Relaxed structures from a DFT study of Cl on Ge's site in Ge (Fd-3m)

They can include metastable forms and reference structures, such as a clean host or a free molecule. Learned potentials proposed many of the starting structures, and made any amorphous part.

A periodic cell (ClGe127, charge -2, net moment 1 μB), relaxed in r2SCAN:
128
Lattice="11.353 -11.353 0 11.353 0 11.353 0 -11.353 11.353" pbc="T T T"
Cl 12.078 -10.634 2.094
Ge 7.815 -6.394 2.128
Ge 4.957 -3.535 2.129
Ge 10.381 -8.96 2.384
Ge 2.393 -0.974 2.388
Ge 12.076 -13.584 3.637
Ge 9.122 -10.628 3.633
Ge 6.388 -7.805 3.567
Ge 3.548 -4.965 3.567
Ge 10.654 -12.051 4.957
Ge 7.743 -9.219 5.049
Ge 13.47 -9.235 4.956
Ge 4.969 -6.383 4.977
Ge 7.803 -3.55 4.978
Ge 10.64 -6.319 5.053
Ge 2.134 -3.611 5.051
Ge 5.034 -0.713 5.055
Ge 12.058 -16.363 6.447
Ge 9.232 -13.473 6.38
Ge 14.916 -13.496 6.426
Ge 6.343 -10.646 6.444
Ge 12.062 -10.643 6.402
Ge 3.547 -7.806 6.404
Ge 9.208 -7.788 6.424
Ge 6.386 -4.967 6.414
Ge 10.635 -14.9 7.809
Ge 7.805 -12.07 7.808
Ge 13.484 -12.062 7.819
Ge 4.925 -9.239 7.848
Ge 10.641 -9.22 7.817
Ge 16.321 -9.213 7.809
Ge 2.114 -6.428 7.849
Ge 13.491 -6.385 7.809
Ge 7.794 -6.377 7.853
Ge 4.976 -3.557 7.853
Ge 10.657 -3.503 7.852
Ge 7.85 -0.696 7.851
Ge 9.22 -16.324 9.23
Ge 6.38 -13.484 9.23
Ge 12.06 -13.486 9.239
Ge 9.218 -10.645 9.237
Ge 14.908 -10.639 9.238
Ge 12.064 -7.798 9.238
Ge 12.11 -19.246 9.26
Ge 14.904 -16.355 9.255
Ge 17.774 -13.486 9.254
Ge 3.459 -10.596 9.258
Ge 6.349 -7.801 9.255
Ge 9.219 -4.932 9.255
Ge 10.681 -17.751 10.596
Ge 7.796 -14.909 10.649
Ge 13.483 -14.911 10.649
Ge 16.333 -12.062 10.647
Ge 4.953 -12.024 10.597
Ge 19.173 -9.259 10.598
Ge 7.793 -9.223 10.647
Ge 10.642 -6.374 10.648
Ge 16.329 -6.376 10.649
Ge 13.446 -3.533 10.598
Ge 10.643 -12.061 10.652
Ge 13.483 -9.222 10.651
Ge 4.91 -6.442 10.715
Ge 7.857 -3.495 10.714
Ge 1.785 -9.568 10.772
Ge 10.989 -0.362 10.779
Ge 20.737 -13.322 11.95
Ge 14.74 -19.319 11.955
Ge 9.196 -19.127 11.995
Ge 17.738 -16.321 12.049
Ge 3.577 -13.509 11.994
Ge 6.385 -16.319 12.099
Ge 12.056 -16.333 12.068
Ge 9.218 -13.487 12.071
Ge 14.909 -13.487 12.068
Ge 6.372 -10.649 12.068
Ge 12.063 -10.642 12.081
Ge 17.754 -10.636 12.068
Ge 9.217 -7.798 12.069
Ge 14.907 -7.798 12.071
Ge 12.069 -4.952 12.068
Ge 13.487 -17.783 13.444
Ge 19.205 -12.066 13.442
Ge 4.921 -9.22 13.445
Ge 10.639 -3.5 13.443
Ge 10.642 -14.907 13.484
Ge 16.33 -14.908 13.485
Ge 7.798 -12.063 13.483
Ge 13.489 -12.069 13.487
Ge 10.637 -9.216 13.487
Ge 16.327 -9.222 13.483
Ge 7.797 -6.377 13.486
Ge 13.483 -6.378 13.483
Ge 17.714 -19.171 14.88
Ge 9.224 -16.321 14.921
Ge 14.889 -16.343 14.879
Ge 20.591 -16.294 14.878
Ge 6.385 -13.48 14.922
Ge 12.058 -13.485 14.91
Ge 17.765 -13.466 14.878
Ge 9.22 -10.647 14.909
Ge 14.905 -10.639 14.909
Ge 12.067 -7.801 14.91
Ge 15.005 -22.013 14.992
Ge 12.047 -19.054 14.99
Ge 16.316 -17.742 16.309
Ge 13.484 -14.916 16.31
Ge 19.164 -14.895 16.308
Ge 10.646 -12.06 16.329
Ge 16.336 -12.064 16.309
Ge 7.79 -9.222 16.31
Ge 13.48 -9.226 16.329
Ge 10.642 -6.369 16.309
Ge 14.893 -19.165 17.733
Ge 20.573 -19.153 17.716
Ge 17.74 -16.318 17.732
Ge 14.905 -13.485 17.716
Ge 17.786 -21.991 17.804
Ge 12.066 -16.272 17.803
Ge 9.225 -13.481 17.757
Ge 12.062 -10.643 17.761
Ge 19.159 -17.739 19.145
Ge 16.319 -14.899 19.145
Ge 13.502 -12.083 19.149
Ge 10.621 -9.202 19.149
Ge 20.667 -22.043 20.616
Ge 17.744 -19.153 20.583
Ge 14.905 -16.314 20.583
Ge 12.014 -13.391 20.618

A periodic cell (ClGe127, charge +1), relaxed in r2SCAN:
128
Lattice="11.353 -11.353 0 11.353 0 11.353 0 -11.353 11.353" pbc="T T T"
Ge 7.797 -6.382 2.146
Ge 4.975 -3.56 2.146
Ge 10.485 -9.052 2.295
Ge 2.301 -0.864 2.295
Ge 12.029 -13.507 3.563
Ge 9.198 -10.681 3.562
Ge 6.377 -7.81 3.552
Ge 3.543 -4.974 3.552
Ge 10.647 -12.061 4.986
Ge 7.8 -9.216 4.976
Ge 13.479 -9.228 4.984
Ge 4.967 -6.386 4.979
Ge 10.633 -6.373 4.988
Ge 2.135 -3.556 4.978
Ge 7.808 -3.545 4.971
Ge 4.98 -0.721 4.987
Ge 12.056 -16.324 6.389
Ge 9.217 -13.488 6.387
Ge 14.896 -13.48 6.393
Ge 6.385 -10.648 6.389
Ge 12.063 -10.643 6.4
Ge 3.541 -7.811 6.388
Ge 9.226 -7.809 6.394
Ge 6.39 -4.963 6.389
Ge 10.643 -14.9 7.807
Ge 7.808 -12.063 7.808
Ge 13.482 -12.065 7.815
Ge 4.976 -9.213 7.805
Ge 10.644 -9.225 7.816
Ge 16.315 -9.229 7.806
Ge 2.139 -6.379 7.806
Ge 7.807 -6.386 7.806
Ge 13.479 -6.392 7.808
Ge 10.634 -3.56 7.803
Ge 4.968 -3.548 7.806
Ge 7.797 -0.719 7.806
Ge 12.025 -19.14 9.199
Ge 9.215 -16.316 9.218
Ge 14.902 -16.312 9.231
Ge 6.389 -13.489 9.218
Ge 12.057 -13.482 9.227
Ge 17.737 -13.481 9.231
Ge 3.565 -10.68 9.199
Ge 9.225 -10.647 9.227
Ge 14.898 -10.642 9.229
Ge 6.395 -7.803 9.231
Ge 12.065 -7.808 9.23
Ge 9.225 -4.969 9.231
Ge 2.306 -9.047 10.502
Ge 10.643 -17.719 10.646
Ge 7.803 -14.903 10.647
Ge 13.485 -14.892 10.646
Ge 4.987 -12.063 10.647
Ge 10.642 -12.065 10.648
Ge 16.315 -12.064 10.646
Ge 7.816 -9.222 10.646
Ge 19.146 -9.241 10.63
Ge 4.998 -6.356 10.637
Ge 10.644 -6.391 10.646
Ge 16.315 -6.393 10.648
Ge 7.8 -3.554 10.639
Ge 13.466 -3.558 10.632
Ge 10.588 -0.766 10.605
Ge 13.477 -9.231 10.65
Ge 9.193 -19.138 12.027
Ge 3.569 -13.512 12.032
Ge 14.958 -19.1 12.086
Ge 6.384 -16.325 12.061
Ge 12.063 -16.306 12.062
Ge 17.751 -16.308 12.072
Ge 9.222 -13.484 12.062
Ge 14.901 -13.479 12.069
Ge 20.57 -13.488 12.057
Ge 6.399 -10.642 12.062
Ge 12.058 -10.647 12.067
Ge 17.73 -10.643 12.063
Ge 9.228 -7.805 12.069
Ge 14.895 -7.81 12.066
Ge 12.063 -4.974 12.063
Cl 12.409 -21.639 12.267
Ge 13.483 -17.719 13.48
Ge 10.645 -14.894 13.486
Ge 16.322 -14.898 13.485
Ge 7.813 -12.063 13.485
Ge 13.478 -12.064 13.485
Ge 19.143 -12.077 13.469
Ge 4.988 -9.223 13.48
Ge 10.643 -9.228 13.485
Ge 16.313 -9.229 13.485
Ge 7.81 -6.386 13.484
Ge 13.478 -6.393 13.485
Ge 10.631 -3.561 13.47
Ge 14.94 -21.972 14.936
Ge 17.746 -19.153 14.906
Ge 12.086 -19.118 14.937
Ge 9.229 -16.315 14.903
Ge 14.906 -16.312 14.905
Ge 20.576 -16.323 14.907
Ge 6.391 -13.476 14.902
Ge 12.065 -13.481 14.907
Ge 17.735 -13.483 14.908
Ge 9.225 -10.642 14.905
Ge 14.898 -10.649 14.905
Ge 12.057 -7.808 14.903
Ge 16.32 -17.74 16.319
Ge 13.482 -14.902 16.325
Ge 19.156 -14.905 16.32
Ge 10.643 -12.064 16.321
Ge 16.318 -12.065 16.326
Ge 7.804 -9.226 16.323
Ge 13.479 -9.228 16.318
Ge 10.642 -6.391 16.324
Ge 17.743 -21.994 17.746
Ge 14.905 -19.154 17.742
Ge 20.571 -19.158 17.74
Ge 12.067 -16.317 17.745
Ge 17.737 -16.322 17.74
Ge 9.229 -13.477 17.746
Ge 14.902 -13.486 17.741
Ge 12.062 -10.644 17.738
Ge 19.153 -17.744 19.16
Ge 16.316 -14.907 19.161
Ge 13.465 -12.08 19.153
Ge 10.628 -9.241 19.152
Ge 20.578 -22.013 20.581
Ge 17.73 -19.159 20.575
Ge 14.9 -16.327 20.577
Ge 12.043 -13.484 20.578

A periodic cell (ClGe127, charge -1), relaxed in r2SCAN:
128
Lattice="11.353 -11.353 0 11.353 0 11.353 0 -11.353 11.353" pbc="T T T"
Cl 12.1 -10.618 2.04
Ge 7.818 -6.398 2.135
Ge 4.956 -3.537 2.136
Ge 10.389 -8.97 2.409
Ge 2.403 -0.983 2.429
Ge 12.065 -13.585 3.638
Ge 9.121 -10.639 3.638
Ge 6.387 -7.806 3.558
Ge 3.546 -4.964 3.559
Ge 10.654 -12.052 4.971
Ge 7.749 -9.209 5.048
Ge 13.473 -9.232 4.976
Ge 4.973 -6.381 4.973
Ge 2.145 -3.604 5.047
Ge 7.801 -3.552 4.973
Ge 10.628 -6.324 5.055
Ge 5.031 -0.726 5.053
Ge 12.056 -16.359 6.429
Ge 9.226 -13.476 6.383
Ge 14.919 -13.499 6.424
Ge 6.344 -10.649 6.431
Ge 12.062 -10.642 6.406
Ge 3.547 -7.806 6.384
Ge 9.206 -7.786 6.428
Ge 6.386 -4.966 6.405
Ge 10.639 -14.902 7.812
Ge 7.804 -12.069 7.813
Ge 13.486 -12.068 7.821
Ge 4.938 -9.225 7.833
Ge 10.639 -9.221 7.823
Ge 16.324 -9.22 7.815
Ge 2.129 -6.415 7.828
Ge 13.489 -6.383 7.817
Ge 10.645 -3.515 7.839
Ge 7.838 -0.709 7.834
Ge 7.792 -6.373 7.854
Ge 4.98 -3.561 7.851
Ge 12.097 -19.225 9.222
Ge 9.221 -16.326 9.221
Ge 14.902 -16.35 9.246
Ge 6.378 -13.485 9.224
Ge 12.059 -13.487 9.234
Ge 17.768 -13.482 9.246
Ge 3.474 -10.61 9.22
Ge 9.218 -10.646 9.235
Ge 14.905 -10.641 9.234
Ge 6.356 -7.804 9.249
Ge 12.065 -7.8 9.234
Ge 9.223 -4.938 9.25
Ge 10.681 -17.75 10.6
Ge 7.8 -14.911 10.643
Ge 4.953 -12.025 10.6
Ge 19.171 -9.262 10.601
Ge 16.33 -6.381 10.645
Ge 13.443 -3.532 10.601
Ge 13.485 -14.91 10.651
Ge 10.64 -12.068 10.656
Ge 16.329 -12.066 10.651
Ge 1.835 -9.517 10.7
Ge 7.798 -9.224 10.653
Ge 13.488 -9.221 10.656
Ge 4.91 -6.444 10.697
Ge 10.643 -6.38 10.652
Ge 7.858 -3.495 10.696
Ge 10.941 -0.41 10.719
Ge 14.746 -19.311 11.989
Ge 9.208 -19.141 11.986
Ge 3.562 -13.495 11.991
Ge 20.725 -13.331 11.987
Ge 6.388 -16.321 12.078
Ge 12.059 -16.332 12.061
Ge 17.736 -16.321 12.051
Ge 9.213 -13.491 12.067
Ge 14.904 -13.485 12.065
Ge 6.37 -10.645 12.06
Ge 12.062 -10.642 12.068
Ge 17.752 -10.639 12.061
Ge 9.219 -7.8 12.065
Ge 14.91 -7.794 12.067
Ge 12.064 -4.951 12.06
Ge 13.481 -17.777 13.458
Ge 10.643 -14.91 13.481
Ge 16.325 -14.911 13.483
Ge 7.794 -12.062 13.481
Ge 13.485 -12.067 13.485
Ge 19.191 -12.068 13.456
Ge 4.931 -9.223 13.458
Ge 10.64 -9.221 13.486
Ge 16.33 -9.224 13.481
Ge 7.796 -6.382 13.483
Ge 13.482 -6.375 13.481
Ge 10.637 -3.516 13.456
Ge 17.719 -19.167 14.879
Ge 9.226 -16.32 14.912
Ge 14.89 -16.34 14.88
Ge 20.582 -16.304 14.878
Ge 6.384 -13.48 14.912
Ge 12.06 -13.488 14.898
Ge 17.755 -13.475 14.879
Ge 9.217 -10.645 14.899
Ge 14.907 -10.641 14.898
Ge 12.065 -7.797 14.898
Ge 15.008 -22.003 15.001
Ge 12.053 -19.053 15
Ge 16.315 -17.746 16.312
Ge 13.485 -14.917 16.31
Ge 19.165 -14.897 16.311
Ge 10.646 -12.062 16.317
Ge 16.335 -12.067 16.309
Ge 7.792 -9.222 16.31
Ge 13.481 -9.226 16.316
Ge 10.641 -6.373 16.309
Ge 14.896 -19.159 17.742
Ge 20.569 -19.15 17.707
Ge 17.739 -16.319 17.724
Ge 9.226 -13.48 17.739
Ge 14.91 -13.492 17.706
Ge 12.061 -10.642 17.736
Ge 17.784 -21.988 17.787
Ge 12.069 -16.273 17.79
Ge 19.159 -17.739 19.144
Ge 16.322 -14.902 19.146
Ge 13.502 -12.085 19.125
Ge 10.622 -9.205 19.131
Ge 20.651 -22.033 20.583
Ge 17.747 -19.153 20.577
Ge 14.904 -16.309 20.58
Ge 12.027 -13.401 20.58

A periodic cell (ClGe127, charge -3), relaxed in r2SCAN:
128
Lattice="11.353 -11.353 0 11.353 0 11.353 0 -11.353 11.353" pbc="T T T"
Ge 2.18 -0.761 1.81
Cl 11.733 -10.3 2.064
Ge 7.825 -6.407 2.133
Ge 5.038 -3.621 2.145
Ge 10.205 -8.788 2.596
Ge 12.177 -13.439 3.433
Ge 6.38 -7.799 3.574
Ge 3.547 -4.964 3.564
Ge 9.04 -10.613 3.712
Ge 10.689 -12.059 4.89
Ge 13.476 -9.271 4.892
Ge 4.956 -6.385 4.99
Ge 2.106 -3.525 4.954
Ge 7.802 -3.539 4.991
Ge 4.943 -0.688 4.956
Ge 7.68 -9.209 5.118
Ge 10.623 -6.261 5.124
Ge 9.268 -13.472 6.337
Ge 12.086 -16.332 6.381
Ge 14.909 -13.492 6.378
Ge 12.06 -10.643 6.364
Ge 3.55 -7.813 6.416
Ge 9.192 -7.777 6.445
Ge 6.384 -4.967 6.411
Ge 6.308 -10.656 6.489
Ge 10.653 -14.908 7.788
Ge 7.833 -12.088 7.788
Ge 13.482 -12.066 7.792
Ge 10.647 -9.228 7.806
Ge 16.325 -9.235 7.789
Ge 2.102 -6.415 7.831
Ge 13.504 -6.414 7.79
Ge 4.963 -3.547 7.834
Ge 7.834 -0.686 7.832
Ge 4.908 -9.251 7.891
Ge 7.786 -6.37 7.877
Ge 10.666 -3.489 7.895
Ge 14.904 -16.352 9.231
Ge 9.254 -16.346 9.217
Ge 6.419 -13.505 9.21
Ge 12.066 -13.486 9.22
Ge 17.768 -13.487 9.231
Ge 14.904 -10.65 9.22
Ge 9.222 -10.647 9.223
Ge 12.066 -7.804 9.226
Ge 12.174 -19.284 9.283
Ge 3.478 -10.632 9.292
Ge 6.347 -7.803 9.267
Ge 9.218 -4.932 9.268
Ge 10.707 -17.785 10.597
Ge 7.825 -14.936 10.64
Ge 13.484 -14.916 10.643
Ge 4.982 -12.1 10.608
Ge 10.642 -12.072 10.649
Ge 16.332 -12.068 10.644
Ge 19.201 -9.288 10.597
Ge 13.491 -9.226 10.649
Ge 16.354 -6.407 10.64
Ge 13.513 -3.566 10.609
Ge 7.797 -9.236 10.655
Ge 4.907 -6.43 10.716
Ge 10.653 -6.38 10.656
Ge 7.84 -3.495 10.717
Ge 1.85 -9.61 10.856
Ge 11.022 -0.433 10.862
Ge 14.77 -19.308 11.985
Ge 9.201 -19.136 11.995
Ge 3.684 -13.621 12.034
Ge 20.719 -13.359 11.984
Ge 6.426 -16.361 12.08
Ge 12.062 -16.34 12.062
Ge 17.734 -16.324 12.053
Ge 9.223 -13.499 12.069
Ge 14.907 -13.491 12.061
Ge 6.36 -10.658 12.059
Ge 12.068 -10.651 12.068
Ge 17.757 -10.645 12.061
Ge 9.225 -7.809 12.063
Ge 14.917 -7.806 12.068
Ge 12.075 -4.945 12.061
Ge 13.48 -17.786 13.463
Ge 10.649 -14.918 13.49
Ge 16.326 -14.91 13.494
Ge 7.797 -12.07 13.478
Ge 13.491 -12.074 13.492
Ge 19.2 -12.067 13.462
Ge 4.92 -9.237 13.473
Ge 10.646 -9.229 13.49
Ge 16.336 -9.231 13.489
Ge 7.801 -6.387 13.486
Ge 13.489 -6.381 13.479
Ge 10.653 -3.504 13.473
Ge 14.857 -22.113 14.788
Ge 17.729 -19.188 14.875
Ge 9.217 -16.315 14.928
Ge 14.887 -16.346 14.886
Ge 20.605 -16.314 14.873
Ge 6.382 -13.483 14.917
Ge 12.063 -13.492 14.911
Ge 17.762 -13.472 14.888
Ge 9.224 -10.659 14.903
Ge 14.909 -10.645 14.911
Ge 12.075 -7.806 14.903
Ge 12.026 -18.974 15.071
Ge 16.324 -17.76 16.306
Ge 13.49 -14.918 16.33
Ge 19.178 -14.91 16.305
Ge 10.65 -12.068 16.338
Ge 16.334 -12.073 16.329
Ge 7.803 -9.23 16.32
Ge 13.485 -9.232 16.338
Ge 10.646 -6.386 16.32
Ge 17.75 -22.022 17.737
Ge 14.888 -19.202 17.692
Ge 20.6 -19.185 17.736
Ge 17.753 -16.336 17.721
Ge 14.91 -13.493 17.735
Ge 12.071 -16.241 17.845
Ge 9.231 -13.486 17.768
Ge 12.071 -10.653 17.765
Ge 19.175 -17.756 19.146
Ge 16.339 -14.923 19.148
Ge 13.506 -12.092 19.173
Ge 10.647 -9.23 19.195
Ge 20.7 -22.109 20.637
Ge 17.763 -19.189 20.568
Ge 14.92 -16.354 20.565
Ge 12.046 -13.411 20.65

A periodic cell (ClGe127, charge -2, net moment 1 μB), relaxed in r2SCAN:
128
Lattice="11.353 -11.353 0 11.353 0 11.353 0 -11.353 11.353" pbc="T T T"
Cl 12.078 -10.642 2.088
Ge 7.814 -6.395 2.128
Ge 4.957 -3.538 2.126
Ge 10.38 -8.96 2.391
Ge 2.403 -0.983 2.406
Ge 12.076 -13.584 3.632
Ge 9.124 -10.628 3.627
Ge 6.391 -7.803 3.559
Ge 3.548 -4.961 3.559
Ge 10.653 -12.052 4.961
Ge 7.75 -9.216 5.045
Ge 13.472 -9.233 4.962
Ge 4.97 -6.383 4.974
Ge 10.637 -6.328 5.046
Ge 2.137 -3.605 5.046
Ge 7.803 -3.55 4.974
Ge 5.028 -0.717 5.047
Ge 12.063 -16.36 6.435
Ge 9.23 -13.475 6.38
Ge 14.916 -13.495 6.418
Ge 6.343 -10.64 6.434
Ge 12.062 -10.642 6.399
Ge 3.551 -7.8 6.398
Ge 9.209 -7.787 6.418
Ge 6.386 -4.966 6.403
Ge 10.639 -14.902 7.811
Ge 7.805 -12.067 7.809
Ge 13.486 -12.065 7.821
Ge 4.934 -9.235 7.844
Ge 10.641 -9.221 7.82
Ge 16.322 -9.218 7.811
Ge 2.118 -6.419 7.843
Ge 13.488 -6.384 7.81
Ge 4.977 -3.556 7.849
Ge 10.656 -3.512 7.847
Ge 7.842 -0.697 7.844
Ge 7.797 -6.377 7.85
Ge 9.224 -16.325 9.228
Ge 14.907 -16.35 9.244
Ge 6.379 -13.479 9.227
Ge 12.061 -13.487 9.234
Ge 17.771 -13.486 9.244
Ge 9.218 -10.644 9.233
Ge 14.908 -10.641 9.235
Ge 6.355 -7.798 9.246
Ge 12.064 -7.797 9.233
Ge 9.218 -4.935 9.246
Ge 12.131 -19.245 9.254
Ge 3.454 -10.573 9.251
Ge 10.687 -17.757 10.596
Ge 7.799 -14.907 10.649
Ge 4.946 -12.017 10.594
Ge 19.178 -9.266 10.597
Ge 16.327 -6.379 10.65
Ge 13.438 -3.525 10.595
Ge 13.487 -14.912 10.651
Ge 10.644 -12.063 10.657
Ge 16.333 -12.066 10.651
Ge 7.796 -9.221 10.652
Ge 13.483 -9.224 10.656
Ge 4.925 -6.428 10.707
Ge 10.641 -6.375 10.651
Ge 7.844 -3.509 10.707
Ge 1.831 -9.519 10.799
Ge 10.937 -0.411 10.805
Ge 14.77 -19.284 11.977
Ge 9.199 -19.131 11.987
Ge 3.571 -13.503 11.987
Ge 20.7 -13.355 11.975
Ge 6.386 -16.318 12.084
Ge 12.059 -16.334 12.062
Ge 17.736 -16.32 12.055
Ge 9.218 -13.487 12.069
Ge 14.908 -13.486 12.067
Ge 6.368 -10.644 12.061
Ge 12.062 -10.641 12.079
Ge 17.755 -10.638 12.063
Ge 9.216 -7.795 12.068
Ge 14.906 -7.798 12.069
Ge 12.064 -4.947 12.061
Ge 13.492 -17.772 13.459
Ge 10.644 -14.911 13.485
Ge 16.328 -14.909 13.493
Ge 7.794 -12.062 13.483
Ge 13.489 -12.069 13.492
Ge 19.191 -12.075 13.458
Ge 4.933 -9.213 13.459
Ge 10.637 -9.217 13.492
Ge 16.331 -9.223 13.484
Ge 7.797 -6.377 13.494
Ge 13.482 -6.374 13.482
Ge 10.631 -3.514 13.458
Ge 17.723 -19.17 14.887
Ge 9.223 -16.323 14.912
Ge 14.888 -16.334 14.887
Ge 20.591 -16.305 14.889
Ge 6.381 -13.481 14.911
Ge 12.057 -13.486 14.906
Ge 17.753 -13.468 14.889
Ge 9.218 -10.647 14.904
Ge 14.906 -10.636 14.905
Ge 12.068 -7.797 14.904
Ge 15.004 -22.01 14.988
Ge 12.046 -19.057 14.983
Ge 16.318 -17.742 16.316
Ge 13.485 -14.91 16.322
Ge 19.162 -14.899 16.316
Ge 10.641 -12.064 16.33
Ge 16.328 -12.065 16.322
Ge 7.797 -9.223 16.322
Ge 13.484 -9.22 16.33
Ge 10.643 -6.379 16.323
Ge 14.895 -19.163 17.734
Ge 20.581 -19.163 17.73
Ge 17.739 -16.319 17.735
Ge 14.895 -13.477 17.73
Ge 12.062 -10.641 17.745
Ge 17.782 -21.996 17.791
Ge 12.061 -16.275 17.79
Ge 9.221 -13.485 17.751
Ge 19.162 -17.742 19.151
Ge 16.319 -14.898 19.151
Ge 13.491 -12.071 19.161
Ge 10.637 -9.214 19.164
Ge 20.667 -22.061 20.607
Ge 17.745 -19.156 20.581
Ge 14.899 -16.311 20.581
Ge 11.994 -13.384 20.606

A periodic cell (ClGe127, net moment 1 μB), relaxed in r2SCAN:
128
Lattice="11.353 -11.353 0 11.353 0 11.353 0 -11.353 11.353" pbc="T T T"
Ge 7.802 -6.396 2.136
Ge 4.962 -3.555 2.136
Ge 10.493 -9.033 2.314
Ge 2.308 -0.865 2.312
Ge 12.018 -13.514 3.554
Ge 9.197 -10.688 3.55
Ge 6.377 -7.815 3.551
Ge 3.538 -4.974 3.55
Ge 10.647 -12.061 4.982
Ge 7.804 -9.224 4.972
Ge 13.484 -9.223 4.979
Ge 4.966 -6.386 4.974
Ge 10.638 -6.342 5.015
Ge 2.129 -3.551 4.974
Ge 7.8 -3.552 4.964
Ge 5.007 -0.712 5.011
Ge 12.057 -16.322 6.393
Ge 9.216 -13.489 6.383
Ge 14.899 -13.479 6.389
Ge 6.384 -10.65 6.391
Ge 12.065 -10.64 6.396
Ge 3.542 -7.811 6.388
Ge 9.226 -7.806 6.391
Ge 6.383 -4.967 6.391
Ge 10.639 -14.899 7.809
Ge 7.806 -12.068 7.809
Ge 13.484 -12.063 7.813
Ge 4.964 -9.224 7.811
Ge 10.644 -9.223 7.814
Ge 16.322 -9.223 7.812
Ge 2.13 -6.39 7.81
Ge 7.801 -6.395 7.809
Ge 13.483 -6.385 7.811
Ge 4.958 -3.55 7.809
Ge 10.641 -3.542 7.82
Ge 7.81 -0.712 7.816
Ge 12.009 -19.16 9.196
Ge 9.21 -16.32 9.216
Ge 14.897 -16.321 9.232
Ge 6.381 -13.492 9.217
Ge 12.059 -13.482 9.227
Ge 17.742 -13.491 9.222
Ge 3.541 -10.691 9.203
Ge 9.222 -10.646 9.227
Ge 14.904 -10.643 9.23
Ge 6.383 -7.808 9.232
Ge 12.063 -7.801 9.231
Ge 9.214 -4.964 9.221
Ge 2.293 -9.05 10.506
Ge 10.64 -17.724 10.642
Ge 7.801 -14.903 10.645
Ge 13.483 -14.896 10.65
Ge 4.977 -12.067 10.646
Ge 10.643 -12.063 10.648
Ge 16.328 -12.065 10.641
Ge 19.167 -9.277 10.604
Ge 7.809 -9.223 10.65
Ge 13.478 -9.229 10.646
Ge 10.641 -6.378 10.642
Ge 16.314 -6.391 10.648
Ge 5.006 -6.346 10.646
Ge 13.431 -3.537 10.605
Ge 7.821 -3.534 10.65
Ge 10.816 -0.536 10.807
Ge 9.192 -19.158 12.011
Ge 3.547 -13.516 12.02
Ge 20.631 -13.426 11.968
Ge 14.963 -19.095 12.078
Ge 6.384 -16.325 12.064
Ge 12.057 -16.31 12.066
Ge 17.764 -16.291 12.067
Ge 9.22 -13.483 12.062
Ge 14.905 -13.475 12.064
Ge 6.393 -10.647 12.066
Ge 12.06 -10.644 12.069
Ge 17.741 -10.644 12.066
Ge 9.228 -7.799 12.064
Ge 14.894 -7.809 12.066
Ge 12.061 -4.962 12.064
Cl 12.583 -21.448 12.641
Ge 19.169 -12.1 13.44
Ge 10.606 -3.537 13.44
Ge 13.484 -17.721 13.485
Ge 10.641 -14.894 13.49
Ge 16.325 -14.895 13.485
Ge 7.81 -12.065 13.491
Ge 13.48 -12.067 13.487
Ge 4.983 -9.223 13.487
Ge 10.639 -9.225 13.487
Ge 16.313 -9.233 13.482
Ge 7.81 -6.379 13.483
Ge 13.472 -6.391 13.482
Ge 17.749 -19.151 14.905
Ge 9.223 -16.322 14.902
Ge 14.904 -16.307 14.906
Ge 20.584 -16.314 14.896
Ge 6.381 -13.481 14.903
Ge 12.06 -13.478 14.912
Ge 17.743 -13.473 14.898
Ge 9.224 -10.642 14.911
Ge 14.896 -10.645 14.907
Ge 12.058 -7.807 14.907
Ge 14.967 -21.988 14.965
Ge 12.074 -19.084 14.971
Ge 16.321 -17.737 16.32
Ge 13.484 -14.898 16.33
Ge 19.154 -14.906 16.312
Ge 10.636 -12.068 16.332
Ge 16.318 -12.064 16.323
Ge 7.805 -9.221 16.329
Ge 13.474 -9.231 16.326
Ge 10.64 -6.386 16.324
Ge 14.905 -19.153 17.745
Ge 20.582 -19.162 17.745
Ge 17.739 -16.319 17.742
Ge 9.215 -13.491 17.746
Ge 14.895 -13.474 17.747
Ge 12.057 -10.647 17.748
Ge 17.761 -21.993 17.766
Ge 12.065 -16.293 17.768
Ge 19.15 -17.752 19.157
Ge 16.307 -14.909 19.158
Ge 13.436 -12.104 19.172
Ge 10.599 -9.272 19.17
Ge 20.622 -22.102 20.621
Ge 17.741 -19.165 20.59
Ge 14.891 -16.317 20.589
Ge 11.958 -13.433 20.622

A periodic cell (ClGe53, charge +1), relaxed in r2SCAN with forces of up to 0.11 eV/Å left:
54
Lattice="8.5147 -8.5147 0 8.5147 0 8.5147 0 -8.5147 8.5147" pbc="T T T"
Ge 4.974 -3.531 2.166
Ge 7.672 -6.225 2.266
Ge 2.288 -0.851 2.283
Ge 9.22 -10.648 3.589
Ge 6.375 -7.792 3.583
Ge 3.545 -4.959 3.561
Ge 7.817 -9.198 4.982
Ge 4.954 -6.358 4.986
Ge 10.649 -6.367 4.99
Ge 2.147 -3.551 4.988
Ge 7.793 -3.529 4.983
Ge 4.977 -0.707 4.987
Ge 9.193 -13.457 6.406
Ge 6.391 -10.617 6.399
Ge 12.064 -10.63 6.407
Ge 3.553 -7.817 6.402
Ge 9.232 -7.786 6.407
Ge 6.387 -4.955 6.406
Ge 2.216 -6.282 7.719
Ge 7.673 -0.837 7.665
Ge 7.804 -12.024 7.822
Ge 4.986 -9.203 7.823
Ge 10.65 -9.205 7.812
Ge 7.81 -6.37 7.812
Ge 13.48 -6.36 7.823
Ge 4.963 -3.54 7.806
Ge 10.655 -3.54 7.825
Ge 6.377 -13.439 9.231
Ge 3.582 -10.644 9.23
Ge 9.234 -10.619 9.24
Ge 6.399 -7.784 9.244
Ge 12.066 -7.788 9.237
Ge 9.229 -4.956 9.237
Cl 9.013 -16.562 9.26
Ge 12.064 -13.464 9.274
Ge 14.878 -10.655 9.274
Ge 7.81 -9.21 10.649
Ge 10.649 -6.37 10.644
Ge 10.641 -12.032 10.66
Ge 13.478 -9.197 10.657
Ge 4.984 -6.374 10.658
Ge 7.82 -3.543 10.655
Ge 12.085 -16.287 12.099
Ge 14.903 -13.457 12.085
Ge 9.244 -13.449 12.097
Ge 6.397 -10.62 12.081
Ge 12.073 -10.626 12.084
Ge 9.228 -7.786 12.064
Ge 13.489 -12.04 13.497
Ge 10.646 -9.201 13.469
Ge 7.816 -6.367 13.471
Ge 14.888 -16.265 14.894
Ge 12.072 -13.459 14.918
Ge 9.268 -10.652 14.888
